Relaxed structures: La6Sb5Se

In La6Sb5Se, one La atom in 18 (site 1 of 2) was replaced by K, Y or Ce. All runs used one cell of 36 atoms, in which the atoms and the lattice relaxed.

La6Sb5Se (C2/m), relaxed in r2SCAN:
{"group": "C2/m", "cell": {"a": 7.953, "b": 13.766, "c": 7.952, "beta": 109.5}, "sites": [["La", "4i", 0.2466, 0.5, 0.2507], ["La", "8j", 0.2473, 0.3352, 0.7478], ["Sb", "2a", 0, 0, 0], ["Sb", "4g", 0, 0.3318, 0], ["Sb", "4h", 0, 0.1665, 0.5], ["Se", "2d", 0, 0.5, 0.5]]}

La6Sb5Se (C2/m), relaxed in PBEsol:
{"group": "C2/m", "cell": {"a": 7.826, "b": 13.542, "c": 7.824, "beta": 109.48}, "sites": [["La", "4i", 0.2452, 0.5, 0.2509], ["La", "8j", 0.2462, 0.336, 0.7467], ["Sb", "2a", 0, 0, 0], ["Sb", "4g", 0, 0.3309, 0], ["Sb", "4h", 0, 0.1664, 0.5], ["Se", "2d", 0, 0.5, 0.5]]}

La6Sb5Se (C2/m), relaxed in HSE06:
{"group": "C2/m", "cell": {"a": 7.918, "b": 13.702, "c": 7.917, "beta": 109.51}, "sites": [["La", "4i", 0.2466, 0.5, 0.2503], ["La", "8j", 0.2473, 0.3352, 0.7477], ["Sb", "2a", 0, 0, 0], ["Sb", "4g", 0, 0.3316, 0], ["Sb", "4h", 0, 0.1665, 0.5], ["Se", "2d", 0, 0.5, 0.5]]}

K substituting for La (site 1 of 2) in La6Sb5Se (C2/m), 1 in 18, relaxed in r2SCAN:
36
Lattice="-1.333 -6.9122 -7.5205 -1.333 6.9122 -7.5205 10.6444 0 -7.5167" pbc="T T T"
La 5.307 0 -20.647
K 8.06 0 -16.963
La 3.99 -2.274 -16.94
La 0.019 0 -16.91
La 3.99 2.274 -16.94
Sb 5.225 0 -15.013
La 6.661 -2.248 -13.19
La 6.661 2.248 -13.19
La 2.67 -4.624 -13.143
La -1.328 -2.256 -13.102
La 2.622 0 -13.15
La -1.328 2.256 -13.102
La 2.67 4.624 -13.143
Sb 0.001 -4.617 -11.269
Sb 7.925 -4.531 -11.333
Sb 3.982 -2.308 -11.271
Se 0.133 0 -11.34
Se 7.98 0 -11.284
Sb 3.982 2.308 -11.271
Sb 7.925 4.531 -11.333
Sb 0.001 4.617 -11.269
La 1.297 -2.276 -9.401
La 9.299 -2.312 -9.405
La 5.346 0 -9.415
La 1.297 2.276 -9.401
La 9.299 2.312 -9.405
Sb 2.654 -4.585 -7.519
Sb -1.279 -2.397 -7.459
Sb 6.644 -2.311 -7.525
Sb 2.663 0 -7.512
Sb 10.638 0 -7.515
Sb 6.644 2.311 -7.525
Sb -1.279 2.397 -7.459
Sb 2.654 4.585 -7.519
La -0.052 0 -5.656
Se 5.316 0 -3.761

K substituting for La (site 1 of 2) in La6Sb5Se (C2/m), 1 in 18, relaxed in PBEsol:
36
Lattice="-1.3106 -6.7988 -7.3951 -1.3106 6.7988 -7.3951 10.4718 0 -7.3925" pbc="T T T"
La 5.206 0 -20.304
La 3.913 -2.231 -16.666
K 7.938 0 -16.678
La 3.913 2.231 -16.666
La 0.033 0 -16.633
Sb 5.226 -4.514 -14.794
Sb 5.15 0 -14.769
Sb 5.226 4.514 -14.794
La 6.558 -2.203 -12.961
La 6.558 2.203 -12.961
La 2.634 -4.561 -12.916
La -1.295 -2.208 -12.878
La 2.576 0 -12.934
La -1.295 2.208 -12.878
La 2.634 4.561 -12.916
Sb 7.8 -4.465 -11.14
Sb 3.919 -2.267 -11.087
Se 0.129 0 -11.148
Se 7.852 0 -11.095
Sb 3.919 2.267 -11.087
Sb 7.8 4.465 -11.14
La 9.142 -2.256 -9.258
La 1.275 -2.232 -9.253
La 5.271 0 -9.259
La 1.275 2.232 -9.253
La 9.142 2.256 -9.258
Sb 2.611 -4.501 -7.392
Sb 2.62 0 -7.389
Sb 10.466 0 -7.39
Sb 2.611 4.501 -7.392
Sb -1.261 -2.364 -7.338
Sb -1.261 2.364 -7.338
La -0.059 0 -5.557
Sb 1.312 -2.257 -3.688
Se 5.229 0 -3.698
Sb 1.312 2.257 -3.688

K substituting for La (site 1 of 2) in La6Sb5Se (C2/m), 1 in 18, relaxed in HSE06:
36
Lattice="-1.3271 -6.8831 -7.4888 -1.3271 6.8831 -7.4888 10.5992 0 -7.4854" pbc="T T T"
La 5.284 0 -20.563
La 3.973 -2.265 -16.869
K 8.027 0 -16.891
La 3.973 2.265 -16.869
La 0.019 0 -16.836
Sb 5.209 0 -14.953
La 2.658 -4.604 -13.086
La 6.632 -2.239 -13.134
La 2.614 0 -13.098
La 6.632 2.239 -13.134
La 2.658 4.604 -13.086
La -1.322 -2.248 -13.047
La -1.322 2.248 -13.047
Sb 7.893 -4.516 -11.282
Se 0.135 0 -11.293
Sb 7.893 4.516 -11.282
Sb 0.001 -4.597 -11.222
Sb 3.965 -2.298 -11.224
Se 7.946 0 -11.236
Sb 3.965 2.298 -11.224
Sb 0.001 4.597 -11.222
La 1.293 -2.268 -9.361
La 9.259 -2.302 -9.366
La 5.322 0 -9.373
La 1.293 2.268 -9.361
La 9.259 2.302 -9.366
Sb 2.642 -4.564 -7.487
Sb 6.615 -2.303 -7.493
Sb 2.652 0 -7.481
Sb 10.592 0 -7.484
Sb 6.615 2.303 -7.493
Sb 2.642 4.564 -7.487
Sb -1.276 -2.385 -7.43
Sb -1.276 2.385 -7.43
La -0.051 0 -5.634
Se 5.293 0 -3.745

Y substituting for La (site 1 of 2) in La6Sb5Se (C2/m), 1 in 18, relaxed in r2SCAN:
36
Lattice="-1.316 -6.8621 -7.4741 -1.316 6.8621 -7.4741 10.5842 0 -7.4838" pbc="T T T"
Se 2.665 0 -18.686
Sb 6.661 -2.231 -18.649
Sb 6.661 2.231 -18.649
La 3.976 -2.253 -16.831
La 0.043 0 -16.829
Y 7.955 0 -16.813
La 3.976 2.253 -16.831
Sb 9.235 -2.256 -15.003
Sb 5.365 0 -14.965
Sb 9.235 2.256 -15.003
Sb 5.307 -4.553 -14.948
Sb 5.307 4.553 -14.948
La -1.309 -2.271 -13.075
La 6.656 -2.279 -13.052
La 2.643 0 -13.092
La -1.309 2.271 -13.075
La 6.656 2.279 -13.052
Sb 3.98 -2.287 -11.215
Se -0.062 0 -11.189
Se 7.946 0 -11.217
Sb 3.98 2.287 -11.215
La 9.249 -2.271 -9.369
La 1.298 -2.247 -9.376
La 5.329 0 -9.351
La 1.298 2.247 -9.376
La 9.249 2.271 -9.369
Sb 2.648 -4.55 -7.481
Sb 2.649 0 -7.483
Sb 2.648 4.55 -7.481
La 3.988 -2.259 -5.593
La -0.032 0 -5.614
La 7.916 0 -5.598
La 3.988 2.259 -5.593
Sb 1.321 -2.285 -3.747
Sb 1.321 2.285 -3.747
Sb -0.002 0 -0.005

Y substituting for La (site 1 of 2) in La6Sb5Se (C2/m), 1 in 18, relaxed in PBEsol:
36
Lattice="-1.2961 -6.7515 -7.3551 -1.2961 6.7515 -7.3551 10.4136 0 -7.3627" pbc="T T T"
Sb 6.551 -2.194 -18.35
Se 2.619 0 -18.387
Sb 6.551 2.194 -18.35
La 3.905 -2.205 -16.567
La 0.051 0 -16.562
La 3.905 2.205 -16.567
Y 7.841 0 -16.549
Sb 9.086 -2.233 -14.762
Sb 9.086 2.233 -14.762
Sb 5.22 -4.467 -14.709
Sb 5.277 0 -14.72
Sb 5.22 4.467 -14.709
La -1.286 -2.228 -12.863
La 2.584 0 -12.878
La -1.286 2.228 -12.863
La 6.554 -2.235 -12.832
La 6.554 2.235 -12.832
Sb 3.914 -2.251 -11.033
Se -0.064 0 -11.015
Se 7.818 0 -11.036
Sb 3.914 2.251 -11.033
La 1.269 -2.201 -9.235
La 9.094 -2.223 -9.226
La 5.253 0 -9.203
La 1.269 2.201 -9.235
La 9.094 2.223 -9.226
Sb 2.604 -4.463 -7.362
Sb 2.605 0 -7.363
Sb 10.411 0 -7.368
Sb 2.604 4.463 -7.362
La 3.929 -2.213 -5.495
La -0.043 0 -5.522
La 7.776 0 -5.506
La 3.929 2.213 -5.495
Sb 1.299 -2.246 -3.686
Sb 1.299 2.246 -3.686

Y substituting for La (site 1 of 2) in La6Sb5Se (C2/m), 1 in 18, relaxed in HSE06:
36
Lattice="-1.3098 -6.8305 -7.4412 -1.3098 6.8305 -7.4412 10.539 0 -7.4517" pbc="T T T"
Sb 6.633 -2.22 -18.567
Se 2.654 0 -18.604
Sb 6.633 2.22 -18.567
La 3.959 -2.242 -16.758
La 0.043 0 -16.752
La 3.959 2.242 -16.758
Y 7.924 0 -16.739
Sb 5.285 -4.529 -14.884
Sb 9.197 -2.249 -14.937
Sb 5.343 0 -14.899
Sb 9.197 2.249 -14.937
Sb 5.285 4.529 -14.884
La -1.302 -2.263 -13.019
La 6.627 -2.27 -12.993
La 2.635 0 -13.038
La -1.302 2.263 -13.019
La 6.627 2.27 -12.993
Sb 3.963 -2.277 -11.165
Se 7.912 0 -11.168
Sb 3.963 2.277 -11.165
Se -0.061 0 -11.141
La 9.209 -2.259 -9.329
La 1.294 -2.238 -9.335
La 5.305 0 -9.308
La 1.294 2.238 -9.335
La 9.209 2.259 -9.329
Sb 2.637 -4.526 -7.449
Sb 2.637 0 -7.45
Sb 2.637 4.526 -7.449
La 3.971 -2.249 -5.568
La -0.029 0 -5.591
La 7.882 0 -5.578
La 3.971 2.249 -5.568
Sb 1.315 -2.274 -3.73
Sb 1.315 2.274 -3.73
Sb -0.002 0 -0.004
